Computed properties of ZrTiSiGe (Pmm2)

The starting structure is that of TiSi (Pmm2), with half of the Ti replaced by Zr and half of the Si replaced by Ge in one ordered arrangement.

Quantum ESPRESSO relaxed the cell in PBEsol, with GBRV 1.5 ultrasoft PBEsol pseudopotentials, cutoffs of 40 Ry for the orbitals and 320 Ry for the density, and Gaussian smearing of 0.1 eV. That geometry also served for r2SCAN (VASP). A copy was also relaxed with the machine-learned potential PET-OMat-S.

Computing times, on virtual CPUs of a shared server
Method | k-points | One run
PBEsol (Quantum ESPRESSO) | 9×9×8 | 98 s on 4 CPUs
r2SCAN (VASP) | 9×9×8 | not given
PET-OMat-S | n/a | under 1 s on 1 CPU
One run is the wall time to compute the 4-atom cell from scratch, at fixed geometry with those k-points, plus any analysis of its bands, orbitals and charges, which differs between methods.

A machine-learned potential finds that this structure, once disturbed, distorts and gains at least 8 meV per atom. The relaxed crystal lies within 0.1 Å of the higher symmetry Pmmm. In a test of crystals so near a higher symmetry, about one in twenty had stopped over 1 meV per atom short of its minimum. The density of states is a broadened average over interpolated bands, and can be 20% or more from the value at the Fermi level itself. The Fermi velocity is from interpolated bands, which at times puts it 10 to 20% too low. The k-mesh alone can make changes of about 3% in the density of states, so its trend here is hardly resolved.

The crystal is orthorhombic (Pmm2). Its primitive cell in JSON:
{"lattice_angstrom": [[3.7683, 0.0, 0.0], [0.0, 3.8195, 0.0], [0.0, 0.0, 4.5858]], "species": ["Si", "Ti", "Ge", "Zr"], "fractional": [[0.5, 0.5, 0.0536], [0.5, 0.0, 0.549], [0.0, 0.5, 0.5511], [0.0, 0.0, 0.0493]]}

At 0 K, PET-OMat-S finds it unstable, with imaginary vibration at the zone centre (down to 31i cm⁻¹).

Method | Formation energy (eV/atom) | Volume per atom (Å³) | Density of states at E_F (states/eV per atom) | Mean Fermi velocity (10⁵ m/s)
PBEsol | −0.592 | 16.50 | 0.52 | 3.7
PET-OMat-S | −0.516 | 17.20 | n/a | n/a
r2SCAN | n/a | n/a | 0.44 | 3.9

It has no band gap in PBEsol, and the states at the Fermi level are mainly Ti d and Zr d.